Relaxed structures: FeCo2Ni

In FeCo2Ni, every Fe atom was replaced by Ru or Pt. Each began in the structure of FeCo2Ni, and the atoms and the lattice relaxed within its symmetry.

PtCo2Ni (P4/mmm), held on the lattice of FeCo2Ni, spin-polarized, relaxed in PBE (VASP):
{"group": "P4/mmm", "cell": {"a": 3.525, "c": 3.567}, "sites": [["Co", "2e", 0, 0.5, 0.5], ["Ni", "1c", 0.5, 0.5, 0], ["Pt", "1a", 0, 0, 0]]}
